Relaxed structures: LiH2N

One point defect at a time was put into LiH2N: H vacancy (site 2 of 2); N vacancy. The perfect cell has 32 atoms. Its lattice was held, and the atoms relaxed.

LiH2N (C2), relaxed in r2SCAN (VASP):
{"group": "C2", "cell": {"a": 6.947, "b": 10.217, "c": 4.912, "beta": 135.0}, "sites": [["H", "4c", 0.0801, 0.6249, 0.9117], ["H", "4c", 0.1074, 0.8087, 0.3362], ["H", "4c", 0.1692, 0.3744, 0.2493], ["H", "4c", 0.2301, 0.1913, 0.1224], ["Li", "2a", 0, 0.0001, 0], ["Li", "2b", 0, 0.0075, 0.5], ["Li", "2b", 0, 0.2503, 0.5], ["Li", "2b", 0, 0.4936, 0.5], ["N", "4c", 0.232, 0.116, 0.9872], ["N", "4c", 0.2448, 0.8839, 0.4766]]}

A neutral H vacancy (site 2 of 2) in LiH2N (C2), 32-atom cell, spin-polarized, relaxed in r2SCAN (VASP):
31
Lattice="2.4562 -2.4562 -5.1087 2.4562 -2.4562 5.1087 -4.9123 -4.9123 0" pbc="T T T"
N -1.306 -6.172 -3.867
N 1.258 -3.573 -3.875
H 0.786 -4.472 -3.771
H -0.908 -5.251 -3.675
H -1.993 -6.268 -3.114
H 1.918 -3.575 -3.094
Li -0.064 -7.332 -2.529
H 1.309 -5.578 -1.964
H -1.62 -4.021 -2.002
N -1.172 -8.604 -1.158
H -2.858 -6.454 -1.236
N 1.176 -6.184 -1.151
N -3.786 -6.035 -1.164
N -1.105 -3.63 -1.205
H 2.813 -3.268 -1.221
Li -0.016 -2.396 -0.051
Li -0.016 -9.783 0.033
Li -0.03 -7.358 -0.03
Li 0.022 -4.937 -0.037
Li 2.457 -4.957 0.072
Li -2.468 -4.773 0.076
N 1.193 -3.763 1.146
N -1.237 -5.971 1.169
H 1.653 -2.854 1.213
H -1.654 -6.892 1.31
H 0.546 -3.749 1.939
H -0.623 -5.876 1.982
Li 2.451 -4.841 2.562
H -1.338 -7.827 3.167
H 1.284 -1.898 3.171
H -0.45 -4.33 3.948

A neutral H vacancy (site 2 of 2) in LiH2N (C2), 32-atom cell, spin-polarized, relaxed in PBEsol (VASP):
31
Lattice="2.4473 -2.4473 -5.109 2.4473 -2.4473 5.109 -4.8946 -4.8946 0" pbc="T T T"
N 1.232 -3.576 -3.853
N -1.308 -6.144 -3.834
H 0.744 -4.479 -3.752
H -0.929 -5.205 -3.64
H -1.997 -6.261 -3.072
H 1.912 -3.594 -3.076
Li -0.051 -7.302 -2.516
H 1.349 -5.579 -1.983
H -1.6 -4.064 -2.031
N -1.168 -8.577 -1.164
H -2.845 -6.444 -1.197
N 1.204 -6.18 -1.157
N -3.779 -6.009 -1.16
N -1.136 -3.591 -1.232
H 2.788 -3.262 -1.247
Li 0.016 -4.916 -0.072
Li -0.073 -2.383 -0.081
Li -0.025 -7.331 -0.028
Li -0.021 -9.745 0.059
Li 2.447 -4.938 0.059
Li -2.458 -4.73 0.084
N 1.184 -3.723 1.116
N -1.221 -5.945 1.171
H 1.634 -2.797 1.16
H -1.634 -6.874 1.341
H 0.538 -3.711 1.923
H -0.587 -5.821 1.977
Li 2.432 -4.808 2.554
H -1.307 -7.782 3.167
H 1.303 -1.91 3.163
H -0.411 -4.352 3.959

A neutral N vacancy in LiH2N (C2), 32-atom cell, spin-polarized, relaxed in r2SCAN (VASP) (doubtful: the result may have an error that comes from the set-up or the analysis):
31
Lattice="2.4562 -2.4562 -5.1087 2.4562 -2.4562 5.1087 -4.9123 -4.9123 0" pbc="T T T"
N 1.367 -3.684 -4.053
H 0.851 -4.566 -4.02
N -1.308 -6.211 -3.902
H -1.01 -5.243 -3.761
H 1.954 -3.721 -3.215
H -1.928 -6.364 -3.099
Li 0.101 -2.688 -2.668
Li -0.022 -7.385 -2.535
H 1.288 -5.587 -1.948
H -0.793 -4.602 -1.773
H -1.742 -3.35 -1.559
H -3.582 -5.511 -1.33
N -0.88 -3.762 -1.193
N 3.693 -3.696 -1.204
H 2.842 -3.118 -1.247
N 1.151 -6.2 -1.14
Li -0.028 -9.753 -0.051
Li -0.102 -7.389 -0.051
Li 2.48 -4.969 -0.02
Li 0.094 -5.015 0.117
Li -2.321 -4.617 0.095
Li 0.191 -2.624 0.061
H -2.052 -6.657 0.688
N -1.318 -6.043 1.059
N 1.297 -3.926 1.307
H 1.892 -3.121 1.509
H -1.055 -6.48 1.946
H 0.646 -3.936 2.096
H 1.169 -1.832 3.074
H -1.073 -7.123 3.642
H -0.497 -4.366 3.934

A neutral N vacancy in LiH2N (C2), 32-atom cell, spin-polarized, relaxed in PBEsol (VASP) (doubtful: the result may have an error that comes from the set-up or the analysis):
31
Lattice="2.4473 -2.4473 -5.109 2.4473 -2.4473 5.109 -4.8946 -4.8946 0" pbc="T T T"
H 0.831 -4.575 -4.02
N 1.372 -3.696 -4.046
N -1.307 -6.159 -3.878
H -1.04 -5.174 -3.727
H 1.965 -3.749 -3.199
H -1.932 -6.344 -3.07
Li 0.116 -2.689 -2.674
Li -0.026 -7.35 -2.537
H 1.299 -5.557 -1.954
H -0.769 -4.624 -1.762
H -1.747 -3.362 -1.595
H -3.544 -5.422 -1.343
H 2.825 -3.127 -1.266
N -0.874 -3.757 -1.205
N 3.692 -3.701 -1.216
N 1.152 -6.179 -1.143
Li -0.113 -7.356 -0.062
Li -0.027 -9.712 -0.015
Li 2.481 -4.959 -0.019
Li 0.185 -2.622 0.047
Li 0.094 -5.005 0.135
Li -2.299 -4.548 0.133
H -2.085 -6.618 0.635
N -1.339 -6.029 1.054
N 1.302 -3.908 1.311
H 1.904 -3.087 1.479
H -1.101 -6.503 1.94
H 0.659 -3.9 2.119
H 1.19 -1.864 3.061
H -1.071 -7.019 3.649
H -0.496 -4.382 3.927
